Relaxed structures: BaSrTi2O6

A uniaxial stress strained BaSrTi2O6 along [100]. Positive strain is tensile. The atoms and the rest of the lattice relaxed, so that the only stress is the imposed one.

BaSrTi2O6 (Amm2), -1% uniaxial strain along [100], relaxed in PBEsol (Quantum ESPRESSO):
{"group": "Amm2", "cell": {"a": 7.766, "b": 5.607, "c": 5.624}, "sites": [["Ba", "2a", 0, 0, 0], ["O", "2a", 0, 0, 0.5123], ["O", "2b", 0.5, 0, 0.5204], ["O", "8f", 0.2584, 0.2475, 0.264], ["Sr", "2b", 0.5, 0, 0.992], ["Ti", "4c", 0.2547, 0, 0.4886]]}

BaSrTi2O6 (Amm2), -0.5% uniaxial strain along [100], relaxed in PBEsol (Quantum ESPRESSO):
{"group": "Amm2", "cell": {"a": 7.805, "b": 5.597, "c": 5.613}, "sites": [["Ba", "2a", 0, 0, 0.0003], ["O", "2a", 0, 0, 0.5114], ["O", "2b", 0.5, 0, 0.519], ["O", "8f", 0.2584, 0.2479, 0.2639], ["Sr", "2b", 0.5, 0, 0.9928], ["Ti", "4c", 0.2548, 0, 0.4895]]}

BaSrTi2O6 (Amm2), +0.5% uniaxial strain along [100], relaxed in PBEsol (Quantum ESPRESSO):
{"group": "Amm2", "cell": {"a": 7.884, "b": 5.58, "c": 5.592}, "sites": [["Ba", "2a", 0, 0, 0.0009], ["O", "2a", 0, 0, 0.5099], ["O", "2b", 0.5, 0, 0.5164], ["O", "8f", 0.2584, 0.2487, 0.2635], ["Sr", "2b", 0.5, 0, 0.9942], ["Ti", "4c", 0.255, 0, 0.4911]]}

BaSrTi2O6 (Amm2), +1% uniaxial strain along [100], relaxed in PBEsol (Quantum ESPRESSO):
{"group": "Amm2", "cell": {"a": 7.923, "b": 5.571, "c": 5.582}, "sites": [["Ba", "2a", 0, 0, 0.0012], ["O", "2a", 0, 0, 0.5093], ["O", "2b", 0.5, 0, 0.5153], ["O", "8f", 0.2584, 0.249, 0.2634], ["Sr", "2b", 0.5, 0, 0.9948], ["Ti", "4c", 0.2552, 0, 0.4919]]}

BaSrTi2O6 (Amm2), +1% uniaxial strain along [100], other dimensions held, relaxed in PBEsol (Quantum ESPRESSO):
{"group": "Amm2", "cell": {"a": 7.923, "b": 5.587, "c": 5.602}, "sites": [["Ba", "2a", 0, 0, 0.0005], ["O", "2a", 0, 0, 0.5099], ["O", "2b", 0.5, 0, 0.5166], ["O", "8f", 0.2584, 0.2486, 0.2643], ["Sr", "2b", 0.5, 0, 0.9931], ["Ti", "4c", 0.2552, 0, 0.4903]]}
